Relaxed structures: InSb

Biaxial strain was applied to InSb in the (10-10) plane. Positive strain is tensile. The atoms and the rest of the lattice relaxed, so that the only stress is the imposed one.

InSb (P63mc), relaxed in AM05 (Quantum ESPRESSO):
{"group": "P6_3mc", "cell": {"a": 4.61, "c": 7.582}, "sites": [["In", "2b", "1/3", "2/3", 0.0004], ["Sb", "2b", "1/3", "2/3", 0.3745]]}

InSb (P63mc), -1% biaxial strain in the (10-10) plane, relaxed in PBE (VASP):
{"group": "Cmc2_1", "cell": {"a": 4.633, "b": 8.166, "c": 7.623}, "sites": [["In", "4a", 0, 0.3331, 0.0003], ["Sb", "4a", 0, 0.3356, 0.6248]]}

InSb (P63mc), +1% biaxial strain in the (10-10) plane, relaxed in PBE (VASP):
{"group": "Cmc2_1", "cell": {"a": 4.727, "b": 8.05, "c": 7.777}, "sites": [["In", "4a", 0, 0.3334, 0.999], ["Sb", "4a", 0, 0.3312, 0.6261]]}

InSb (P63mc), +2% biaxial strain in the (10-10) plane, relaxed in PBE (VASP):
{"group": "Cmc2_1", "cell": {"a": 4.774, "b": 8.0, "c": 7.854}, "sites": [["In", "4a", 0, 0.3338, 0.5015], ["Sb", "4a", 0, 0.329, 0.8734]]}

InSb (P63mc), +2% biaxial strain in the (10-10) plane, relaxed in AM05 (Quantum ESPRESSO):
{"group": "Cmc2_1", "cell": {"a": 4.703, "b": 7.878, "c": 7.734}, "sites": [["In", "4a", 0, 0.3337, 0.5015], ["Sb", "4a", 0, 0.3289, 0.8734]]}

InSb (P63mc), +2% biaxial strain in the (10-10) plane, other dimensions held, relaxed in PBE (VASP):
{"group": "Cmc2_1", "cell": {"a": 4.774, "b": 8.107, "c": 7.854}, "sites": [["In", "4a", 0, 0.3335, 0.501], ["Sb", "4a", 0, 0.3309, 0.8739]]}
